Orthorhombic BaSr2O3 from first principles

This crystal was modelled from BaMg2O3 (Immm) by replacing Mg by Sr.

The geometry is from HSE06 (VASP, 520 eV cutoff) under symmetry constraints. Values from r2SCAN (VASP), the machine-learned potential MACE-MPA-0 and MS1 (VASP) follow a separate relaxation.

Computing times, on virtual CPUs of a shared Intel Xeon server
Method | k-points | One run
HSE06 (VASP) | 4×4×4 | 5.8 min on 16 CPUs
r2SCAN (VASP) | 7×7×7 | 4.2 min on 1 CPU
mBJ (VASP) | 7×7×7 | 5.4 min on 1 CPU
MS1 (VASP) | 7×7×7 | 2.7 min on 2 CPUs
DD-r2SCANH (VASP) | 4×4×4 | 3.6 min on 16 CPUs
MACE-MPA-0 | n/a | under 1 s on 1 CPU
One run is the wall time to compute the 6-atom cell from scratch, at fixed geometry with those k-points, plus any analysis of its bands, orbitals and charges, which differs between methods. One run of DD-r2SCANH (VASP) leaves out the run for its permittivity. Semilocal runs correct the energies, forces and stresses of HSE06 (VASP) for a coarse k-mesh, and a single run's time leaves them out.

A machine-learned potential finds that this structure, once disturbed, distorts and gains at least 133 meV per atom. MS1 is a meta-GGA “made simple”, with one fitted parameter. MS1 typically makes a semiconductor's gap 0.6 eV too narrow. The HSE06 k-mesh is coarse, which can put its gap about 0.05 eV off.

The crystal is orthorhombic, Immm (No. 71), with a = 3.732 Å, b = 4.986 Å, c = 12.584 Å. Its sites are O 2c (0, 0, 1/2), 4j (1/2, 0, 0.1824); Sr 4i (0, 0, 0.3140); Ba 2a (0, 0, 0). Ba has 8 O at 2.96 to 3.11 Å; Sr has 5 O at 2.34 to 2.49 Å.

Property | HSE06 | r2SCAN | MACE-MPA-0 | MS1
Band gap (eV) | 3.75 | 2.80 | n/a | 2.82
Formation energy (eV/atom) | −2.551 | −2.759 | −2.623 | −2.596
Volume per atom (Å³) | 19.51 | 19.55 | 20.18 | 19.85
Harmonic-mean electron mass (m_e) | n/a | 0.617 | n/a | 0.629
Highest TO phonon at Γ (cm⁻¹) | n/a | n/a | 452 | n/a

In HSE06 the valence edge is mainly O p; the conduction edge is mainly Ba d and Sr d.

At 0 K, PBEsol in the program VASP finds it unstable, with imaginary vibration at the zone centre (down to 191i cm⁻¹).